Monoclinic MgPb2SnSe2S2 from first principles

MgPb2SnSe2S2 was derived from MgPb2SnSe4 (C2/m; itself made from PbSe by substitution) by making a 2 + 2 superlattice of Se and S (100) planes ({0001} on the underlying hexagonal axes).

Structure relaxed by HSE06 in the program VASP. Relaxed separately: r2SCAN (VASP) and the machine-learned potential MACE-MPA-0.

Computing times, on virtual CPUs of a shared AMD EPYC server
Method | k-points | One run
HSE06 (VASP) | 3×2×1 | not given
r2SCAN (VASP) | 6×4×2 | not given
GLLB-SC (GPAW) | 6×4×2 | 2.9 min on 8 CPUs
SCAN+rVV10 (VASP) | 6×4×2 | not given
HSE12 (VASP) | 3×2×1 | not given
MACE-MPA-0 | n/a | under 1 s on 1 CPU
One run is the wall time to compute the 16-atom cell from scratch, at fixed geometry with those k-points, plus any analysis of its bands, orbitals and charges, which differs between methods. Semilocal runs correct the energies, forces and stresses of HSE06 (VASP) for a coarse k-mesh, and a single run's time leaves them out.

Spin-orbit coupling is left out of the properties listed below, though the crystal holds Pb. The formation energy's elemental references include the S8 molecule. The HSE06 k-mesh is coarse, which can put its gap about 0.1 eV off.

Band gap (eV): HSE06 gives 0.87, r2SCAN gives 0.67
Formation energy (eV/atom): HSE06 gives −0.716, r2SCAN gives −0.793, MACE-MPA-0 gives −0.679
Volume per atom (Å³): HSE06 gives 25.31, r2SCAN gives 25.40, MACE-MPA-0 gives 25.90
Bulk modulus (GPa): MACE-MPA-0 gives 43

In HSE06 the gap is indirect. PBEsol in the program VASP disagrees on the band gap, giving 0.27 eV.

At 0 K, MACE-MPA-0 finds no imaginary vibration in a supercell of 32 atoms.

data_MgPb2SnSe2S2
_symmetry_space_group_name_H-M 'P21/m'
_symmetry_Int_Tables_number 11
_cell_length_a 7.26
_cell_length_b 4.123
_cell_length_c 13.769
_cell_angle_alpha 90
_cell_angle_beta 100.73
_cell_angle_gamma 90
loop_
_atom_site_label
_atom_site_fract_x
_atom_site_fract_y
_atom_site_fract_z
Mg1 0.0037 0.25 0.2654
S1 0.3402 0.25 0.3697
Se1 0.6443 0.25 0.1395
S2 0.1 0.25 0.6367
Se2 0.1193 0.75 0.1416
Sn1 0.5025 0.25 0.7432
Pb1 0.2402 0.75 0.4936
Pb2 0.2457 0.25 0.0012